Relaxed structures: FeGaAl

In FeGaAl, a fraction x of the Ga atoms was replaced by Zn. Every composition used one cell of 12 atoms with 4 of these sites, and the atoms and the lattice relaxed.

FeGaAl (I4mm), relaxed in PBEsol (our DFT code):
{"group": "I4mm", "cell": {"a": 3.013, "c": 8.25}, "sites": [["Al", "2a", 0, 0, 0.3457], ["Fe", "2a", 0, 0, 0.001], ["Ga", "2a", 0, 0, 0.6587]]}

Fe4ZnGa3Al4 (Imm2), relaxed in r2SCAN (VASP):
{"group": "Imm2", "cell": {"a": 4.216, "b": 8.414, "c": 8.448}, "sites": [["Al", "2a", 0, 0, 0.6469], ["Al", "2b", 0, 0.5, 0.6502], ["Al", "4d", 0, 0.2558, 0.1521], ["Fe", "2a", 0, 0, 0.0118], ["Fe", "2b", 0, 0.5, 0.9915], ["Fe", "4d", 0, 0.2476, 0.501], ["Ga", "2a", 0, 0, 0.3384], ["Ga", "4d", 0, 0.2431, 0.8461], ["Zn", "2b", 0, 0.5, 0.3417]]}

Fe2ZnGaAl2 (Amm2), relaxed in PBEsol (our DFT code):
{"group": "Amm2", "cell": {"a": 4.162, "b": 4.161, "c": 8.634}, "sites": [["Al", "2a", 0, 0, 0.644], ["Al", "2b", 0.5, 0, 0.1521], ["Fe", "2a", 0, 0, 0.0035], ["Fe", "2b", 0.5, 0, 0.5003], ["Ga", "2b", 0.5, 0, 0.8515], ["Zn", "2a", 0, 0, 0.338]]}

Fe2ZnGaAl2 (Amm2), relaxed in r2SCAN (VASP):
{"group": "Amm2", "cell": {"a": 4.167, "b": 4.167, "c": 8.628}, "sites": [["Al", "2a", 0, 0, 0.6439], ["Al", "2b", 0.5, 0, 0.1513], ["Fe", "2a", 0, 0, 0.0037], ["Fe", "2b", 0.5, 0, 0.5017], ["Ga", "2b", 0.5, 0, 0.8509], ["Zn", "2a", 0, 0, 0.3378]]}

Fe4Zn3GaAl4 (Imm2), relaxed in r2SCAN (VASP):
{"group": "Imm2", "cell": {"a": 4.154, "b": 8.309, "c": 8.667}, "sites": [["Al", "2a", 0, 0, 0.8569], ["Al", "2b", 0, 0.5, 0.8454], ["Al", "4d", 0, 0.258, 0.3543], ["Fe", "2a", 0, 0, 0.4803], ["Fe", "2b", 0, 0.5, 0.5129], ["Fe", "4d", 0, 0.2483, 0.9965], ["Ga", "2a", 0, 0, 0.1574], ["Zn", "2b", 0, 0.5, 0.1494], ["Zn", "4d", 0, 0.2386, 0.6586]]}

FeZnAl (Fmm2), spin-polarized, relaxed in PBEsol (our DFT code):
{"group": "Fmm2", "cell": {"a": 4.112, "b": 4.113, "c": 8.783}, "sites": [["Al", "4a", 0, 0, 0.351], ["Fe", "4a", 0, 0, 0.9972], ["Zn", "4a", 0, 0, 0.6571]]}
